Relaxed structures: AuCuSn2

The amount of Pb in AuCuSn2 was varied, by putting it in place of one Sn atom (site 3 of 6) in cells of 36 and 12 atoms. In each cell the atoms and the lattice relaxed.

Pb substituting for Sn (site 3 of 6) in AuCuSn2 (P3m1), 5.56% Pb, relaxed in PBEsol (Quantum ESPRESSO):
{"group": "P31m", "cell": {"a": 7.328, "c": 15.772}, "sites": [["Au", "3c", 0, 0.3341, 0.9963], ["Au", "3c", 0, 0.3352, 0.3274], ["Au", "3c", 0, 0.343, 0.5079], ["Cu", "3c", 0, 0.3333, 0.1621], ["Cu", "3c", 0, 0.3334, 0.83], ["Cu", "3c", 0, 0.3412, 0.6759], ["Pb", "1a", 0, 0, 0.5987], ["Sn", "1a", 0, 0, 0.2386], ["Sn", "1a", 0, 0, 0.9069], ["Sn", "2b", "1/3", "2/3", 0.2384], ["Sn", "2b", "1/3", "2/3", 0.5993], ["Sn", "2b", "1/3", "2/3", 0.9056], ["Sn", "3c", 0, 0.6669, 0.0859], ["Sn", "3c", 0, 0.6685, 0.7535], ["Sn", "3c", 0, 0.6713, 0.4175]]}

Pb substituting for Sn (site 3 of 6) in AuCuSn2 (P3m1), 16.7% Pb, relaxed in PBEsol (Quantum ESPRESSO):
12
Lattice="4.2546 0 0 -2.1273 3.6846 0 0 0 15.797" pbc="T T T"
Sn 0 2.456 1.362
Cu 0 0 2.553
Sn 2.127 1.228 3.753
Au 0 0 5.145
Sn 0 2.456 6.569
Au 0 0 7.98
Pb 2.127 1.228 9.47
Cu 0 0 10.709
Sn 0 2.456 11.938
Cu 0 0 13.132
Sn 2.127 1.228 14.326
Au 0 0 15.745
